SrFeN2 (Cmce)

The starting structure is a calculated one, made by putting other elements into a structure from the Materials Project or the Crystallography Open Database and relaxing it with the learned potential PET-OMat.

r2SCAN: meta-GGA DFT (VASP), gave the structure
PBEsol: plane-wave DFT (VASP), relaxed for itself
PET-OMat-S: machine-learned potential, relaxed for itself
optPBE-vdW: plane-wave DFT (VASP), relaxed for itself

Computing times, on virtual CPUs of a shared Intel Xeon server
Method | k-points | One run
r2SCAN (VASP) | 7×7×5 | not given
r2SCAN (GPAW) | 7×7×5 | 12 min on 8 CPUs
PBEsol (VASP) | 7×7×5 | not given
optPBE-vdW (VASP) | 7×7×5 | not given
HSE06 (VASP) | 4×4×3 | not given
PET-OMat-S | n/a | under 1 s on 1 CPU
PBEsol+DMFT (w2dynamics) | 8×8×4 | not given
One run is the wall time to compute the 16-atom cell from scratch, at fixed geometry with those k-points, plus any analysis of its bands, orbitals and charges, which differs between methods. DMFT's k-points and times are for primitive cells, which can have fewer atoms, and one run covers its bands and all the iterations of its loop.

The properties listed below are for a state with no moment on Fe. optPBE-vdW is a nonlocal van der Waals functional whose exchange was fitted to molecular dimers. The density of states is a broadened average over interpolated bands, and can be 20% or more from the value at the Fermi level itself.

Property | r2SCAN | PBEsol | PET-OMat-S | optPBE-vdW
Formation energy (eV/atom) | −0.513 | −0.612 | −0.555 | −0.616
Volume per atom (Å³) | 13.92 | 13.58 | 14.25 | 14.21
Bulk modulus (GPa) | n/a | n/a | 87 | n/a
Density of states within 0.4 eV of E_F (states/eV per atom) | 0.61 | 0.63 | n/a | 0.67

It has no band gap in r2SCAN, and the states at the Fermi level are mainly Fe d. In GPAW, r2SCAN gives a formation energy of −0.445 eV/atom. Dynamical mean-field theory (PBEsol+DMFT in w2dynamics; U = 7.2 eV and J = 0.82 eV on Fe d; a static U of 6 eV on N p) describes the paramagnet at 600 K. Such results depend on U and J, and some true Mott insulators stay metals. The paramagnet is a Fermi liquid. It has a mass enhancement of 1.6 and no large unscreened d moment.

At 0 K, PET-OMat-S finds no imaginary vibration in a supercell of 64 atoms.

{"space_group": "Cmce (No. 64)", "abc_angstrom": [5.519, 10.973, 7.355], "angles": [90, 90, 90], "sites": [["N", "8e", 0.25, 0.1169, 0.25], ["N", "8f", 0, 0.3903, 0.0986], ["Fe", "8f", 0, 0.0593, 0.3651], ["Sr", "8f", 0, 0.3364, 0.4333]]}